Computed properties of YNi3Au2 (P6/mmm)

YNi3Au2 was built from YNi3Cu2 (P6/mmm) by replacing Cu by Au.

Structure relaxed by r2SCAN in our DFT code. Relaxed separately: the hybrid HSE06 (our DFT code), PBEsol (our DFT code) and the machine-learned potential SevenNet-l3i5.

Computing times, on virtual CPUs of a shared AMD EPYC server
Method | k-points | One run
r2SCAN (our DFT code) | 9×9×10 | 48 s on 1 CPU
r2SCAN (VASP) | 9×9×10 | not given
PBEsol (our DFT code) | 9×9×10 | 26 s on 1 CPU
r2SCAN+rVV10 (our DFT code) | 9×9×10 | 33 s on 1 CPU
HISS (our DFT code) | 7×7×8 | 55 s on 6 CPUs
HSE06 (our DFT code) | 7×7×8 | 59 s on 6 CPUs
SevenNet-l3i5 | n/a | under 1 s on 1 CPU
One run is the wall time to compute the 6-atom cell from scratch, at fixed geometry with those k-points, plus any analysis of its bands, orbitals and charges, which differs between methods.

A machine-learned potential finds that this structure, once disturbed, distorts and gains at least 6 meV per atom. The properties listed below are for a state with no moment on Ni. HSE06 tends to make a metal's bands too wide and its moments too large, so a GGA is often nearer to measurement. The density of states is a broadened average over interpolated bands, and can be 20% or more from the value at the Fermi level itself.

The crystal is hexagonal (P6/mmm). Its primitive cell in extended XYZ format, in Å:
6
Lattice="5.1129 0 0 -2.5565 4.4279 0 0 0 4.2291" pbc="T T T"
Ni 2.556 0 2.115
Ni 1.278 2.214 2.115
Ni -1.278 2.214 2.115
Au 0 2.952 0
Au 2.556 1.476 0
Y 0 0 0

Property | r2SCAN | HSE06 | PBEsol | SevenNet-l3i5
Formation energy (eV/atom) | −0.336 | −0.274 | −0.359 | −0.313
Volume per atom (Å³) | 15.96 | 16.03 | 15.66 | 16.53
Bulk modulus (GPa) | n/a | n/a | 159 | 130
Density of states at E_F (states/eV per atom) | 0.87 | 0.42 | 0.90 | n/a
Shear modulus (GPa) | n/a | n/a | 67 | 49
Debye temperature from elasticity (K) | n/a | n/a | 320 | 276
Highest phonon at Γ (cm⁻¹) | n/a | 256 | 269 | 243

It has no band gap in r2SCAN, and the states at the Fermi level are mainly Ni d. It has none in HISS or HSE06 either.

At 0 K, PBEsol finds it unstable, with imaginary vibration at the zone centre (down to 33i cm⁻¹).